Relaxed structures: CrIr3

Biaxial strain was applied to CrIr3 in the (110) plane. Positive strain is tensile. The atoms and the rest of the lattice relaxed, so that the only stress is the imposed one.

CrIr3 (Pm-3m), -1.5% biaxial strain in the (110) plane, spin-polarized, relaxed in r2SCAN (our DFT code):
{"group": "Cmmm", "cell": {"a": 5.302, "b": 5.424, "c": 3.749}, "sites": [["Cr", "2a", 0, 0, 0], ["Ir", "2b", 0, 0.5, 0], ["Ir", "4f", 0.25, 0.25, 0.5]]}

CrIr3 (Pm-3m), -1.5% biaxial strain in the (110) plane, spin-polarized, relaxed in PBEsol (our DFT code):
{"group": "Cmmm", "cell": {"a": 5.261, "b": 5.383, "c": 3.72}, "sites": [["Cr", "2a", 0, 0, 0], ["Ir", "2b", 0, 0.5, 0], ["Ir", "4f", 0.25, 0.25, 0.5]]}

CrIr3 (Pm-3m), -1.5% biaxial strain in the (110) plane, spin-polarized, relaxed in LDA (VASP):
{"group": "Cmmm", "cell": {"a": 5.241, "b": 5.365, "c": 3.706}, "sites": [["Cr", "2a", 0, 0, 0], ["Ir", "2b", 0, 0.5, 0], ["Ir", "4f", 0.25, 0.25, 0.5]]}

CrIr3 (Pm-3m), -0.75% biaxial strain in the (110) plane, spin-polarized, relaxed in r2SCAN (our DFT code):
{"group": "Cmmm", "cell": {"a": 5.342, "b": 5.402, "c": 3.777}, "sites": [["Cr", "2a", 0, 0, 0], ["Ir", "2b", 0, 0.5, 0], ["Ir", "4f", 0.25, 0.25, 0.5]]}

CrIr3 (Pm-3m), -0.75% biaxial strain in the (110) plane, spin-polarized, relaxed in PBEsol (our DFT code):
{"group": "Cmmm", "cell": {"a": 5.301, "b": 5.362, "c": 3.749}, "sites": [["Cr", "2a", 0, 0, 0], ["Ir", "2b", 0, 0.5, 0], ["Ir", "4f", 0.25, 0.25, 0.5]]}

CrIr3 (Pm-3m), -0.75% biaxial strain in the (110) plane, spin-polarized, relaxed in LDA (VASP):
{"group": "Cmmm", "cell": {"a": 5.281, "b": 5.342, "c": 3.734}, "sites": [["Cr", "2a", 0, 0, 0], ["Ir", "2b", 0, 0.5, 0], ["Ir", "4f", 0.25, 0.25, 0.5]]}

CrIr3 (Pm-3m), +0.75% biaxial strain in the (110) plane, spin-polarized, relaxed in r2SCAN (our DFT code):
{"group": "Cmmm", "cell": {"a": 5.364, "b": 5.423, "c": 3.835}, "sites": [["Cr", "2a", 0, 0, 0], ["Ir", "2b", 0, 0.5, 0], ["Ir", "4f", 0.25, 0.25, 0.5]]}

CrIr3 (Pm-3m), +0.75% biaxial strain in the (110) plane, spin-polarized, relaxed in PBEsol (our DFT code):
{"group": "Cmmm", "cell": {"a": 5.323, "b": 5.382, "c": 3.805}, "sites": [["Cr", "2a", 0, 0, 0], ["Ir", "2b", 0, 0.5, 0], ["Ir", "4f", 0.25, 0.25, 0.5]]}

CrIr3 (Pm-3m), +0.75% biaxial strain in the (110) plane, spin-polarized, relaxed in LDA (VASP):
{"group": "Cmmm", "cell": {"a": 5.301, "b": 5.361, "c": 3.791}, "sites": [["Cr", "2a", 0, 0, 0], ["Ir", "2b", 0, 0.5, 0], ["Ir", "4f", 0.25, 0.25, 0.5]]}

CrIr3 (Pm-3m), +1.5% biaxial strain in the (110) plane, spin-polarized, relaxed in r2SCAN (our DFT code):
{"group": "Cmmm", "cell": {"a": 5.347, "b": 5.463, "c": 3.863}, "sites": [["Cr", "2a", 0, 0, 0], ["Ir", "2b", 0, 0.5, 0], ["Ir", "4f", 0.25, 0.25, 0.5]]}

CrIr3 (Pm-3m), +1.5% biaxial strain in the (110) plane, spin-polarized, relaxed in PBEsol (our DFT code):
{"group": "Cmmm", "cell": {"a": 5.306, "b": 5.422, "c": 3.834}, "sites": [["Cr", "2a", 0, 0, 0], ["Ir", "2b", 0, 0.5, 0], ["Ir", "4f", 0.25, 0.25, 0.5]]}

CrIr3 (Pm-3m), +1.5% biaxial strain in the (110) plane, spin-polarized, relaxed in LDA (VASP):
{"group": "Cmmm", "cell": {"a": 5.283, "b": 5.401, "c": 3.819}, "sites": [["Cr", "2a", 0, 0, 0], ["Ir", "2b", 0, 0.5, 0], ["Ir", "4f", 0.25, 0.25, 0.5]]}

CrIr3 (Pm-3m), +1.5% biaxial strain in the (110) plane, other dimensions held, spin-polarized, relaxed in r2SCAN (our DFT code):
{"group": "Cmmm", "cell": {"a": 5.383, "b": 5.463, "c": 3.863}, "sites": [["Cr", "2a", 0, 0, 0], ["Ir", "2b", 0, 0.5, 0], ["Ir", "4f", 0.25, 0.25, 0.5]]}

CrIr3 (Pm-3m), +1.5% biaxial strain in the (110) plane, other dimensions held, spin-polarized, relaxed in PBEsol (our DFT code):
{"group": "Cmmm", "cell": {"a": 5.342, "b": 5.422, "c": 3.834}, "sites": [["Cr", "2a", 0, 0, 0], ["Ir", "2b", 0, 0.5, 0], ["Ir", "4f", 0.25, 0.25, 0.5]]}

CrIr3 (Pm-3m), +1.5% biaxial strain in the (110) plane, other dimensions held, spin-polarized, relaxed in LDA (VASP):
{"group": "Cmmm", "cell": {"a": 5.321, "b": 5.401, "c": 3.819}, "sites": [["Cr", "2a", 0, 0, 0], ["Ir", "2b", 0, 0.5, 0], ["Ir", "4f", 0.25, 0.25, 0.5]]}
